Crystal record: AgInW2O8 (P2)

AgInW2O8 was built from CuInW2O8 (P2; itself made from ZnWO4 by substitution) by replacing Cu by Ag.

PBEsol: plane-wave DFT (VASP), gave the structure
HSE06: hybrid DFT (VASP), at the PBEsol geometry
PET-OMAD-S+D3(BJ): machine-learned potential, relaxed for itself

Computing times, on virtual CPUs of a shared server
Method | k-points | One run
PBEsol (VASP) | 5×4×5 | 4.8 min on 2 CPUs
r2SCAN (VASP) | 5×4×5 | 13 min on 4 CPUs
HSE06 (VASP) | 3×2×3 | 13 min on 6 CPUs
PET-OMAD-S+D3(BJ) | n/a | under 1 s on 1 CPU
One run is the wall time to compute the 12-atom cell from scratch, at fixed geometry with those k-points, plus any analysis of its bands, orbitals and charges, which differs between methods.

The HSE06 k-mesh misses a band edge, which was reached by a step of 0.12 eV along the PBEsol bands. Spin-orbit coupling is left out of the properties listed below, though the crystal holds W.

The crystal is monoclinic (P2). Its primitive cell in extended XYZ format, in Å:
12
Lattice="-0.1005 0 -4.9667 0 5.8755 0 5.0822 0 -0.0022" pbc="T T T"
O 4.044 0.628 -3.884
O 0.938 0.628 -1.084
O 3.502 5.318 -0.925
O 1.48 5.318 -4.044
O 1.702 2.107 -3.748
O 3.28 2.107 -1.221
O 0.588 3.662 -1.237
O 4.393 3.662 -3.732
Ag 2.491 4.067 -2.484
In -0.05 1.929 -2.483
W 2.541 0.99 -0.001
W 0 4.837 0

In has 6 O at 2.15 to 2.23 Å; Ag has 6 O at 2.24 to 2.46 Å; W has 6 O at 1.81 to 2.20 Å.

At 0 K, PET-OMAD-S+D3(BJ) finds no imaginary vibration in a supercell of 48 atoms.

Property | Method and value
Band gap (eV) | PBEsol gives 1.31, HSE06 gives 2.54
Formation energy (eV/atom) | PBEsol gives −1.828
Volume per atom (Å³) | PBEsol gives 12.36, PET-OMAD-S+D3(BJ) gives 12.13
Bulk modulus (GPa) | PET-OMAD-S+D3(BJ) gives 138

In PBEsol the gap is nearly direct; the valence edge is mainly Ag d and O p; the conduction edge is mainly W d.